Relaxed structures: ZrCl3

One point defect at a time was put into ZrCl3: Zr vacancy; Zr interstitial. The perfect cell has 24 atoms. Its lattice was held, and the atoms relaxed.

A neutral Zr interstitial in ZrCl3 (P63/mcm), 24-atom cell, relaxed in PBE+D3(BJ) (VASP):
{"group": "R32", "cell": {"a": 10.966, "c": 18.022}, "sites": [["Cl", "18f", 0.0914, 0.2297, 0.9143], ["Cl", "18f", 0.0942, 0.8804, 0.5939], ["Cl", "18f", 0.0986, 0.5549, 0.913], ["Zr", "3b", 0, 0, 0.5], ["Zr", "9d", 0, 0.3458, 0], ["Zr", "9e", 0, 0.3019, 0.5]]}
